Crystal record: K4NH (I41/amd)

K4NH was built from Li4NH (I41/a) by replacing Li by K.

Method
Our DFT code relaxed the cell in PBEsol, with our DFT code's soft PAW datasets, plane waves to 420 eV, Gaussian smearing of 0.02 eV. That geometry also served for the hybrid HSE06 (our DFT code). A copy was also relaxed with the machine-learned potential MACE-MPA-0.

Computing times, on virtual CPUs of a shared Intel Xeon (Granite Rapids) server
Method | k-points | One run
PBEsol (our DFT code) | 6×6×6 | 70 s on 1 CPU
HSE06 (our DFT code) | 3×3×3 | 5.4 min on 1 CPU
MACE-MPA-0 | n/a | under 1 s on 1 CPU
One run is the wall time to compute the 12-atom cell from scratch, at fixed geometry with those k-points, plus any analysis of its bands, orbitals and charges, which differs between methods.

The HSE06 k-mesh misses a band edge, which was reached by a step of 0.23 eV along the PBEsol bands. In PBEsol, the conduction edge lies off the points of symmetry and was only roughly located, which at times puts the electron mass 10% or more off.

Structure
{"space_group": "I41/amd (No. 141, origin choice 1)", "abc_angstrom": [6.769, 6.769, 13.476], "angles": [90, 90, 90], "sites": [["H", "4a", 0, 0, 0], ["K", "16f", 0.2697, 0.25, 0.125], ["N", "4b", 0, 0, 0.5]]}

Stability
At 0 K, PBEsol finds no imaginary vibration at the zone centre, though MACE-MPA-0 finds it unstable, with imaginary vibration at the zone centre (down to 93i cm⁻¹). In PBEsol it is unstable against its elements.

Properties
Property | Method and value
Band gap (eV) | PBEsol gives 0.57, HSE06 gives 1.12
Formation energy (eV/atom) | PBEsol gives 0.247, MACE-MPA-0 gives 0.257
Volume per atom (Å³) | PBEsol gives 25.73, MACE-MPA-0 gives 28.39
Bulk modulus (GPa) | PBEsol gives 14
Harmonic-mean electron mass (m_e) | PBEsol gives 0.516
Harmonic-mean hole mass (m_e) | PBEsol gives 3.71
Shear modulus (GPa) | PBEsol gives 8

In PBEsol the gap is indirect; the valence edge is mainly N p. Local-orbital LDA in the program SIESTA disagrees on the formation energy, giving −0.047 eV/atom.